Relaxed structures: C3H7NO2

In C3H7NO2, every N atom was replaced by P, As, Sb or Bi. Each began in the structure of C3H7NO2, and the atoms and the lattice relaxed within its symmetry.

C3H7NO2 (P-1), relaxed in r2SCAN+D3(BJ) (our DFT code):
{"group": "P-1", "cell": {"a": 5.002, "b": 6.824, "c": 7.229, "alpha": 80.74, "beta": 74.76, "gamma": 77.3}, "sites": [["C", "2i", 0.0169, 0.2798, 0.8464], ["C", "2i", 0.1257, 0.2022, 0.3672], ["C", "2i", 0.207, 0.4013, 0.2755], ["H", "2i", 0.0367, 0.78, 0.4994], ["H", "2i", 0.0466, 0.1347, 0.2704], ["H", "2i", 0.2522, 0.0235, 0.9425], ["H", "2i", 0.2878, 0.4695, 0.3712], ["H", "2i", 0.3098, 0.0979, 0.4008], ["H", "2i", 0.3653, 0.3868, 0.1398], ["H", "2i", 0.4382, 0.2194, 0.8416], ["N", "2i", 0.2611, 0.1611, 0.8648], ["O", "2i", 0.0472, 0.4657, 0.7614], ["O", "2i", 0.2134, 0.7752, 0.1019]]}

C3H7NO2 (P-1), relaxed in rVV10 (our DFT code):
{"group": "P-1", "cell": {"a": 5.032, "b": 6.769, "c": 7.297, "alpha": 81.12, "beta": 74.61, "gamma": 76.4}, "sites": [["C", "2i", 0.0046, 0.2839, 0.8479], ["C", "2i", 0.1535, 0.1926, 0.3719], ["C", "2i", 0.229, 0.395, 0.2816], ["H", "2i", 0.0165, 0.7883, 0.498], ["H", "2i", 0.0863, 0.1194, 0.2727], ["H", "2i", 0.2478, 0.026, 0.9464], ["H", "2i", 0.2983, 0.469, 0.3796], ["H", "2i", 0.3386, 0.0894, 0.4103], ["H", "2i", 0.3936, 0.3793, 0.1487], ["H", "2i", 0.4279, 0.2262, 0.8454], ["N", "2i", 0.2518, 0.1662, 0.8692], ["O", "2i", 0.0291, 0.4732, 0.761], ["O", "2i", 0.2243, 0.7745, 0.1016]]}

C3H7NO2 (P-1), relaxed in HSE06+D3 (VASP):
{"group": "P-1", "cell": {"a": 4.978, "b": 6.891, "c": 7.347, "alpha": 79.66, "beta": 74.08, "gamma": 76.45}, "sites": [["C", "2i", 0.0156, 0.2783, 0.8446], ["C", "2i", 0.1277, 0.2033, 0.3651], ["C", "2i", 0.2107, 0.401, 0.2744], ["H", "2i", 0.038, 0.7796, 0.5031], ["H", "2i", 0.0495, 0.1386, 0.2696], ["H", "2i", 0.2538, 0.022, 0.9396], ["H", "2i", 0.2949, 0.4641, 0.3683], ["H", "2i", 0.3128, 0.0974, 0.399], ["H", "2i", 0.3706, 0.3867, 0.1398], ["H", "2i", 0.4396, 0.2166, 0.8402], ["N", "2i", 0.2615, 0.1598, 0.8632], ["O", "2i", 0.0435, 0.4632, 0.7601], ["O", "2i", 0.2164, 0.7763, 0.1032]]}

C3H7PO2 (P-1), relaxed in rVV10 (our DFT code):
{"group": "P-1", "cell": {"a": 5.627, "b": 6.619, "c": 7.783, "alpha": 100.39, "beta": 99.24, "gamma": 108.88}, "sites": [["C", "2i", 0.1968, 0.2187, 0.3141], ["C", "2i", 0.3587, 0.2688, 0.799], ["C", "2i", 0.369, 0.1876, 0.6071], ["H", "2i", 0.1164, 0.8425, 0.9638], ["H", "2i", 0.1588, 0.2173, 0.8142], ["H", "2i", 0.2151, 0.7128, 0.7288], ["H", "2i", 0.2918, 0.0073, 0.5618], ["H", "2i", 0.4342, 0.751, 0.4132], ["H", "2i", 0.4461, 0.4491, 0.8432], ["H", "2i", 0.4662, 0.1993, 0.8867], ["O", "2i", 0.2058, 0.2709, 0.4921], ["O", "2i", 0.321, 0.1171, 0.2478], ["P", "2i", 0.0043, 0.6553, 0.8134]]}

C3H7PO2 (P-1), relaxed in HSE06+D3 (VASP):
{"group": "P-1", "cell": {"a": 5.766, "b": 6.73, "c": 7.765, "alpha": 99.63, "beta": 99.39, "gamma": 108.3}, "sites": [["C", "2i", 0.1957, 0.2194, 0.3154], ["C", "2i", 0.3592, 0.2673, 0.7956], ["C", "2i", 0.3679, 0.19, 0.6047], ["H", "2i", 0.1138, 0.8397, 0.9565], ["H", "2i", 0.167, 0.2153, 0.8127], ["H", "2i", 0.2, 0.7095, 0.7205], ["H", "2i", 0.2994, 0.015, 0.563], ["H", "2i", 0.4389, 0.4423, 0.8378], ["H", "2i", 0.4424, 0.7492, 0.4166], ["H", "2i", 0.4674, 0.2006, 0.8829], ["O", "2i", 0.2074, 0.2676, 0.4909], ["O", "2i", 0.3153, 0.1212, 0.2479], ["P", "2i", 0.0026, 0.6594, 0.8099]]}

C3H7AsO2 (P-1), relaxed in r2SCAN+D3(BJ) (our DFT code):
{"group": "P-1", "cell": {"a": 5.83, "b": 6.657, "c": 7.745, "alpha": 99.65, "beta": 97.13, "gamma": 108.84}, "sites": [["As", "2i", 0.0071, 0.3555, 0.1958], ["C", "2i", 0.2061, 0.2145, 0.3256], ["C", "2i", 0.3592, 0.2654, 0.8028], ["C", "2i", 0.3704, 0.1855, 0.6121], ["H", "2i", 0.1139, 0.8455, 0.9526], ["H", "2i", 0.1697, 0.2103, 0.8242], ["H", "2i", 0.2011, 0.703, 0.7025], ["H", "2i", 0.2994, 0.0087, 0.5714], ["H", "2i", 0.4341, 0.4426, 0.8405], ["H", "2i", 0.4427, 0.7553, 0.4142], ["H", "2i", 0.4675, 0.2017, 0.8891], ["O", "2i", 0.2161, 0.2681, 0.5011], ["O", "2i", 0.3174, 0.1087, 0.2565]]}

C3H7AsO2 (P-1), relaxed in rVV10 (our DFT code):
{"group": "P-1", "cell": {"a": 5.796, "b": 6.662, "c": 7.731, "alpha": 100.05, "beta": 96.92, "gamma": 109.23}, "sites": [["As", "2i", 0.0014, 0.3638, 0.1965], ["C", "2i", 0.204, 0.2167, 0.3233], ["C", "2i", 0.3619, 0.263, 0.8057], ["C", "2i", 0.37, 0.1823, 0.6123], ["H", "2i", 0.1242, 0.8407, 0.9564], ["H", "2i", 0.1699, 0.2107, 0.8287], ["H", "2i", 0.2113, 0.7005, 0.6999], ["H", "2i", 0.293, 0.0037, 0.5696], ["H", "2i", 0.4408, 0.7598, 0.4153], ["H", "2i", 0.4438, 0.4419, 0.8458], ["H", "2i", 0.4682, 0.1952, 0.8908], ["O", "2i", 0.215, 0.269, 0.502], ["O", "2i", 0.3153, 0.1099, 0.2508]]}

C3H7SbO2 (P-1), relaxed in r2SCAN+D3(BJ) (our DFT code):
{"group": "P-1", "cell": {"a": 5.544, "b": 7.562, "c": 7.654, "alpha": 98.99, "beta": 106.48, "gamma": 93.61}, "sites": [["C", "2i", 0.2074, 0.3558, 0.204], ["C", "2i", 0.3376, 0.8333, 0.2124], ["C", "2i", 0.3665, 0.6385, 0.1561], ["H", "2i", 0.1385, 0.8552, 0.1715], ["H", "2i", 0.1652, 0.9185, 0.8127], ["H", "2i", 0.2064, 0.6236, 0.6438], ["H", "2i", 0.2846, 0.5906, 0.0077], ["H", "2i", 0.4182, 0.8769, 0.362], ["H", "2i", 0.4365, 0.3889, 0.8053], ["H", "2i", 0.4366, 0.9156, 0.1437], ["O", "2i", 0.2323, 0.535, 0.2534], ["O", "2i", 0.2872, 0.2753, 0.0873], ["Sb", "2i", 0.0163, 0.2287, 0.3783]]}

C3H7SbO2 (P-1), relaxed in rVV10 (our DFT code):
{"group": "P-1", "cell": {"a": 5.526, "b": 7.492, "c": 7.619, "alpha": 99.04, "beta": 107.36, "gamma": 93.11}, "sites": [["C", "2i", 0.2087, 0.3551, 0.2055], ["C", "2i", 0.3407, 0.841, 0.215], ["C", "2i", 0.3735, 0.6436, 0.1592], ["H", "2i", 0.1377, 0.8617, 0.1741], ["H", "2i", 0.1737, 0.9202, 0.8127], ["H", "2i", 0.2122, 0.6169, 0.644], ["H", "2i", 0.2879, 0.5935, 0.0088], ["H", "2i", 0.4259, 0.3833, 0.801], ["H", "2i", 0.4264, 0.887, 0.3668], ["H", "2i", 0.4356, 0.9248, 0.1437], ["O", "2i", 0.2418, 0.5379, 0.2599], ["O", "2i", 0.281, 0.2721, 0.0832], ["Sb", "2i", 0.0131, 0.2293, 0.3837]]}

C3H7SbO2 (P-1), relaxed in HSE06+D3 (VASP):
{"group": "P-1", "cell": {"a": 5.664, "b": 7.652, "c": 7.828, "alpha": 99.18, "beta": 105.63, "gamma": 94.83}, "sites": [["C", "2i", 0.2082, 0.3551, 0.2033], ["C", "2i", 0.3407, 0.8293, 0.2135], ["C", "2i", 0.3661, 0.6365, 0.1572], ["H", "2i", 0.1466, 0.8498, 0.1762], ["H", "2i", 0.1583, 0.9216, 0.8129], ["H", "2i", 0.1985, 0.63, 0.6456], ["H", "2i", 0.2872, 0.5898, 0.0121], ["H", "2i", 0.4207, 0.8734, 0.3593], ["H", "2i", 0.438, 0.9114, 0.1454], ["H", "2i", 0.4414, 0.3881, 0.8072], ["O", "2i", 0.2339, 0.5324, 0.2507], ["O", "2i", 0.2878, 0.2752, 0.0896], ["Sb", "2i", 0.0194, 0.2273, 0.3725]]}
